Relaxed structures: GaAl3S4

Hydrostatic pressure was applied to GaAl3S4. The atoms and the lattice relaxed at each pressure.

GaAl3S4 (I-42m), at 2.5 GPa, relaxed in PBEsol:
{"group": "I-42m", "cell": {"a": 7.157, "c": 5.751}, "sites": [["Al", "2b", 0, 0, 0.5], ["Al", "4c", 0, 0.5, 0], ["Ga", "2a", 0, 0, 0], ["S", "8i", 0.1736, 0.1736, 0.2532]]}

GaAl3S4 (I-42m), at 5 GPa, relaxed in PBEsol:
{"group": "I-42m", "cell": {"a": 7.002, "c": 5.71}, "sites": [["Al", "2b", 0, 0, 0.5], ["Al", "4c", 0, 0.5, 0], ["Ga", "2a", 0, 0, 0], ["S", "8i", 0.1774, 0.1774, 0.2532]]}

GaAl3S4 (I-42m), at 7.5 GPa, relaxed in PBEsol:
{"group": "I-42m", "cell": {"a": 6.872, "c": 5.675}, "sites": [["Al", "2b", 0, 0, 0.5], ["Al", "4c", 0, 0.5, 0], ["Ga", "2a", 0, 0, 0], ["S", "8i", 0.1807, 0.1807, 0.2533]]}
